Relaxed structures: WOSe

A uniaxial stress strained WOSe along [0001]. Positive strain is tensile. Indices refer to the conventional cell of the ordered crystal (P-6m2). The atoms and the rest of the lattice relaxed, so that the only stress is the imposed one.

WOSe (P-6m2), -1.5% uniaxial strain along [0001], relaxed in rev-vdW-DF2 (VASP):
{"group": "P-6m2", "cell": {"a": 3.033, "c": 11.672}, "sites": [["O", "2g", 0, 0, 0.398], ["Se", "2i", "2/3", "1/3", 0.1538], ["W", "1c", "1/3", "2/3", 0], ["W", "1d", "1/3", "2/3", 0.5]]}

WOSe (P-6m2), -3% uniaxial strain along [0001], relaxed in rev-vdW-DF2 (VASP):
{"group": "P-6m2", "cell": {"a": 3.037, "c": 11.495}, "sites": [["O", "2g", 0, 0, 0.3965], ["Se", "2i", "2/3", "1/3", 0.1558], ["W", "1c", "1/3", "2/3", 0], ["W", "1d", "1/3", "2/3", 0.5]]}

WOSe (P-6m2), -4.5% uniaxial strain along [0001], relaxed in rev-vdW-DF2 (VASP):
{"group": "P-6m2", "cell": {"a": 3.041, "c": 11.317}, "sites": [["O", "2g", 0, 0, 0.3951], ["Se", "2i", "2/3", "1/3", 0.1577], ["W", "1c", "1/3", "2/3", 0], ["W", "1d", "1/3", "2/3", 0.5]]}

WOSe (P-6m2), -4.5% uniaxial strain along [0001], other dimensions held, relaxed in rev-vdW-DF2 (VASP):
{"group": "P-6m2", "cell": {"a": 3.031, "c": 11.317}, "sites": [["O", "2g", 0, 0, 0.395], ["Se", "2i", "2/3", "1/3", 0.1581], ["W", "1c", "1/3", "2/3", 0], ["W", "1d", "1/3", "2/3", 0.5]]}
